Relaxed structures: Li7TaO6

Shear strain was applied to Li7TaO6 between [0001] and [11-20]. The strain is the decrease of the right angle between them, in hundredths of a radian. Only the atoms relaxed in the strained cells.

Li7TaO6 (R3), +0.75% shear strain between [0001] and [11-20], relaxed in HSE06 (VASP):
14
Lattice="-4.8447 2.7395 1.5921 -4.8551 -0.0181 -3.1843 -4.8655 -2.7758 1.5921" pbc="T T T"
Li -7.84 1.015 -1.86
O -5.841 1.113 -1.759
O -8.338 -0.865 -1.358
Li -6.365 -0.721 -1.369
O -5.86 -2.112 -0.1
Li -7.853 -2.165 0.024
Ta -9.511 -0.035 -0.001
Li -0.019 -0.008 0.002
O -8.337 1.561 -0.047
Li -6.352 1.514 0.078
Li -6.364 -0.861 1.293
O -8.338 -0.789 1.403
Li -7.846 1.061 1.833
O -5.851 0.938 1.86

Li7TaO6 (R3), +0.75% shear strain between [0001] and [11-20], relaxed in PBEsol (VASP):
14
Lattice="-4.8416 2.7475 1.5968 -4.852 -0.0182 -3.1935 -4.8624 -2.7839 1.5968" pbc="T T T"
Li -7.842 1.012 -1.865
O -5.839 1.112 -1.764
Li -9.699 2.722 -1.593
O -8.334 -0.872 -1.365
Li -6.355 -0.725 -1.372
O -5.858 -2.116 -0.097
Li -7.854 -2.168 0.031
Ta -9.51 -0.035 -0.001
O -8.333 1.57 -0.05
Li -6.339 1.517 0.077
Li -6.353 -0.861 1.297
O -8.334 -0.792 1.411
Li -7.849 1.067 1.831
O -5.849 0.943 1.862

Li7TaO6 (R3), +0.75% shear strain between [0001] and [11-20], relaxed in r2SCAN (VASP):
14
Lattice="-4.8479 2.738 1.5913 -4.8583 -0.0181 -3.1825 -4.8687 -2.7743 1.5913" pbc="T T T"
Li -7.836 1.012 -1.849
O -5.847 1.104 -1.757
Li -9.706 2.71 -1.59
O -8.342 -0.87 -1.362
Li -6.372 -0.727 -1.374
O -5.871 -2.106 -0.097
O -8.34 1.567 -0.051
Li -7.867 -2.16 0.038
Ta -9.522 -0.035 -0.002
Li -6.356 1.517 0.077
Li -6.367 -0.86 1.293
O -8.342 -0.789 1.411
Li -7.854 1.065 1.822
O -5.86 0.939 1.851

Li7TaO6 (R3), +1.5% shear strain between [0001] and [11-20], relaxed in HSE06 (VASP):
14
Lattice="-4.8344 2.7214 1.5921 -4.8551 -0.0363 -3.1843 -4.8759 -2.7939 1.5921" pbc="T T T"
Li -7.835 0.988 -1.858
O -5.831 1.094 -1.757
Li -9.708 2.67 -1.583
O -8.34 -0.895 -1.36
Li -6.373 -0.743 -1.368
O -5.87 -2.133 -0.099
Li -7.858 -2.196 0.024
Ta -9.511 -0.07 -0.002
O -8.336 1.529 -0.05
Li -6.34 1.49 0.076
Li -6.368 -0.885 1.294
O -8.338 -0.821 1.402
Li -7.846 1.033 1.83
O -5.851 0.918 1.859

Li7TaO6 (R3), +1.5% shear strain between [0001] and [11-20], relaxed in PBEsol (VASP):
14
Lattice="-4.8313 2.7293 1.5968 -4.852 -0.0364 -3.1935 -4.8728 -2.8021 1.5968" pbc="T T T"
Li -7.835 0.983 -1.863
O -5.829 1.093 -1.762
Li -9.689 2.68 -1.589
O -8.336 -0.902 -1.367
Li -6.361 -0.746 -1.37
O -5.868 -2.138 -0.096
O -8.331 1.537 -0.052
Li -7.86 -2.2 0.03
Ta -9.51 -0.071 -0.003
Li -6.328 1.493 0.076
Li -6.357 -0.885 1.298
O -8.334 -0.824 1.411
Li -7.849 1.039 1.828
O -5.85 0.923 1.862

Li7TaO6 (R3), +1.5% shear strain between [0001] and [11-20], relaxed in r2SCAN (VASP):
14
Lattice="-4.8375 2.7199 1.5913 -4.8583 -0.0363 -3.1825 -4.8791 -2.7924 1.5913" pbc="T T T"
Li -7.831 0.985 -1.848
O -5.838 1.084 -1.756
Li -9.692 2.669 -1.586
O -8.343 -0.901 -1.364
Li -6.378 -0.747 -1.375
O -5.881 -2.128 -0.096
O -8.339 1.535 -0.053
Li -7.872 -2.192 0.038
Ta -9.522 -0.071 -0.003
Li -6.349 1.494 0.077
Li -6.372 -0.886 1.294
O -8.342 -0.82 1.412
O -5.86 0.919 1.85
Li -7.852 1.036 1.82

Li7TaO6 (R3), +2.25% shear strain between [0001] and [11-20], relaxed in HSE06 (VASP):
14
Lattice="-4.824 2.7032 1.5921 -4.8551 -0.0544 -3.1843 -4.8863 -2.8121 1.5921" pbc="T T T"
Li -7.827 0.96 -1.856
O -5.821 1.074 -1.756
Li -9.693 2.631 -1.582
O -8.342 -0.927 -1.361
Li -6.38 -0.766 -1.368
O -5.88 -2.154 -0.099
O -8.334 1.496 -0.052
Li -7.868 -2.229 0.028
Ta -9.512 -0.105 -0.004
Li -6.331 1.468 0.076
Li -6.37 -0.909 1.294
O -8.338 -0.853 1.403
Li -7.845 1.003 1.826
O -5.851 0.898 1.858

Li7TaO6 (R3), +2.25% shear strain between [0001] and [11-20], relaxed in PBEsol (VASP):
14
Lattice="-4.8209 2.7111 1.5968 -4.852 -0.0546 -3.1935 -4.8831 -2.8203 1.5968" pbc="T T T"
Li -7.829 0.955 -1.862
O -5.819 1.074 -1.761
Li -9.679 2.637 -1.585
O -8.337 -0.932 -1.368
Li -6.367 -0.768 -1.369
O -5.877 -2.159 -0.095
O -8.33 1.504 -0.055
Li -7.866 -2.233 0.029
Ta -9.51 -0.106 -0.004
Li -6.317 1.47 0.076
Li -6.361 -0.908 1.3
O -8.334 -0.856 1.412
Li -7.85 1.011 1.826
O -5.85 0.903 1.861

Li7TaO6 (R3), +2.25% shear strain between [0001] and [11-20], relaxed in r2SCAN (VASP):
14
Lattice="-4.8271 2.7018 1.5913 -4.8583 -0.0544 -3.1825 -4.8894 -2.8106 1.5913" pbc="T T T"
Li -7.827 0.949 -1.852
O -5.83 1.066 -1.753
Li -9.685 2.626 -1.583
O -8.346 -0.931 -1.366
Li -6.385 -0.77 -1.369
O -5.89 -2.148 -0.094
O -8.338 1.503 -0.055
Li -7.877 -2.22 0.035
Ta -9.522 -0.105 -0.004
Li -6.339 1.476 0.076
Li -6.37 -0.909 1.296
O -8.341 -0.853 1.411
Li -7.852 1.002 1.818
O -5.861 0.901 1.85

Li7TaO6 (R3), +2.25% shear strain between [0001] and [11-20], relaxed in LDA (Quantum ESPRESSO):
14
Lattice="-4.7669 2.6637 1.5688 -4.7977 -0.0536 -3.1377 -4.8284 -2.771 1.5688" pbc="T T T"
Li -7.731 0.931 -1.823
O -5.763 1.042 -1.729
Li -9.558 2.59 -1.56
O -8.236 -0.926 -1.352
Li -6.306 -0.759 -1.352
O -5.822 -2.115 -0.084
O -8.23 1.491 -0.058
Li -7.768 -2.185 0.032
Ta -9.407 -0.104 -0.004
Li -6.261 1.452 0.072
Li -6.301 -0.896 1.285
O -8.234 -0.842 1.402
O -5.793 0.892 1.817
Li -7.75 0.991 1.785
